Relaxed structures: TiCu

In TiCu, every Ti atom was replaced by Nb, Hf or Ta. Each began in the structure of TiCu, and the atoms and the lattice relaxed within its symmetry.

NbCu (P-6m2), unstable to distortion according to a learned potential, relaxed in PBE (Quantum ESPRESSO):
{"group": "P-6m2", "cell": {"a": 2.762, "c": 4.669}, "sites": [["Cu", "1e", "2/3", "1/3", 0], ["Nb", "1b", 0, 0, 0.5]]}

HfCu (P-6m2), unstable to distortion according to a learned potential, relaxed in PBE (Quantum ESPRESSO):
{"group": "P-6m2", "cell": {"a": 3.063, "c": 4.365}, "sites": [["Cu", "1e", "2/3", "1/3", 0], ["Hf", "1b", 0, 0, 0.5]]}

TaCu (P-6m2), relaxed in PBE (Quantum ESPRESSO):
{"group": "P-6m2", "cell": {"a": 2.791, "c": 4.606}, "sites": [["Cu", "1e", "2/3", "1/3", 0], ["Ta", "1b", 0, 0, 0.5]]}

HfCu (P-6m2), held on the lattice of TiCu, relaxed in PBE (Quantum ESPRESSO):
{"group": "P-6m2", "cell": {"a": 2.702, "c": 4.557}, "sites": [["Cu", "1e", "2/3", "1/3", 0], ["Hf", "1b", 0, 0, 0.5]]}
